Crystal record: CaRu2Sb2 (I4/mmm)

CaRu2Sb2 was modelled from LaRu2Sb2 (I4/mmm) by replacing La by Ca.

Our DFT code relaxed the cell in r2SCAN, with our DFT code's soft PAW datasets, plane waves to 500 eV, Gaussian smearing of 0.1 eV. A copy was also relaxed with the hybrid HSE06 (our DFT code).

Computing times, on virtual CPUs of a shared AMD EPYC server
Method | k-points | One run
r2SCAN (our DFT code) | 8×8×8 | 40 s on 1 CPU
MS-PBEl (VASP) | 8×8×8 | not given
revTPSS (VASP) | 8×8×8 | not given
HSE06 (our DFT code) | 7×7×7 | 41 s on 4 CPUs
HSEsol (our DFT code) | 7×7×7 | 36 s on 4 CPUs
One run is the wall time to compute the 5-atom cell from scratch, at fixed geometry with those k-points, plus any analysis of its bands, orbitals and charges, which differs between methods.

The plasma energy is the unscreened one, from the bands' slopes on the Fermi surface, which was sampled on a fine grid of its own, and not on the k-mesh. It is not the plasmon's energy, which is shifted by transitions between bands. Among metals that have been measured, Drude fits to optical data mostly come within 10% of such values for simple and noble metals. They are up to about 40% lower for transition metals and their compounds, and lower still for strongly correlated ones. The mean over directions is a root mean square. The resistivity is only the part that phonons cause in a perfect, ordered crystal, by the Boltzmann equation with harmonic phonons and no thermal expansion. In tests, half of 74 compounds measured 1.1 to 2 times r2SCAN's value, or 1.2 to 2.1 times PBEsol's, in part from their defects. A quarter measured more, carbides often several times as much, and a few about a third less than was computed. The mean over directions is the inverse of the mean conductivity, and is near a polycrystal's value. HSE06 tends to make a metal's bands too wide and its moments too large, so a GGA is often nearer to measurement.

Formation energy (eV/atom): r2SCAN gives −0.451, HSE06 gives −0.528
Volume per atom (Å³): r2SCAN gives 21.71, HSE06 gives 21.36
Resistivity from phonons at 300 K (mean over directions), in μΩ cm: r2SCAN gives 23.0
Drude plasma energy (mean over directions), in eV: r2SCAN gives 3.62

It has no band gap in r2SCAN. It has none in HSE06 or HSEsol either. Local-orbital WC in the program SIESTA disagrees on the formation energy, giving −0.291 eV/atom.

At 0 K, r2SCAN finds no imaginary vibration in a supercell of 135 atoms.

Tetragonal, I4/mmm (No. 139), with a = 4.423 Å, c = 11.100 Å
Ru 4d (0, 1/2, 1/4)
Sb 4e (0, 0, 0.3667)
Ca 2a (0, 0, 0)